Relaxed structures: Zr2NbN3

Biaxial strain was applied to Zr2NbN3 in the (11-20) plane. Positive strain is tensile. Indices refer to the conventional cell of the ordered crystal (P-3m1). On the cubic axes of the simpler crystal in which Zr and Nb aren't told apart, (11-20) is of the type {110}. The atoms and the rest of the lattice relaxed, so that the only stress is the imposed one.

Zr2NbN3 (P-3m1), +1.2% biaxial strain in the (11-20) plane, relaxed in PBE (VASP):
{"group": "C2/m", "cell": {"a": 5.631, "b": 3.185, "c": 7.918, "beta": 90.0}, "sites": [["N", "2a", 0, 0, 0], ["N", "4i", 0.1668, 0.5, 0.3393], ["Nb", "2c", 0, 0, 0.5], ["Zr", "4i", 0.1661, 0.5, 0.8274]]}

Zr2NbN3 (P-3m1), +2.4% biaxial strain in the (11-20) plane, relaxed in PBE (VASP):
{"group": "C2/m", "cell": {"a": 5.698, "b": 3.159, "c": 8.012, "beta": 90.0}, "sites": [["N", "2a", 0, 0, 0], ["N", "4i", 0.167, 0.5, 0.3394], ["Nb", "2c", 0, 0, 0.5], ["Zr", "4i", 0.1654, 0.5, 0.8275]]}

Zr2NbN3 (P-3m1), +3.6% biaxial strain in the (11-20) plane, relaxed in PBE (VASP):
{"group": "C2/m", "cell": {"a": 5.765, "b": 3.133, "c": 8.106, "beta": 90.0}, "sites": [["N", "2a", 0, 0, 0], ["N", "4i", 0.1673, 0.5, 0.3395], ["Nb", "2c", 0, 0, 0.5], ["Zr", "4i", 0.1644, 0.5, 0.8277]]}

Zr2NbN3 (P-3m1), +3.6% biaxial strain in the (11-20) plane, other dimensions held, relaxed in PBE (VASP):
{"group": "C2/m", "cell": {"a": 5.765, "b": 3.213, "c": 8.106, "beta": 90.0}, "sites": [["N", "2a", 0, 0, 0], ["N", "4i", 0.1671, 0.5, 0.3389], ["Nb", "2c", 0, 0, 0.5], ["Zr", "4i", 0.1653, 0.5, 0.827]]}
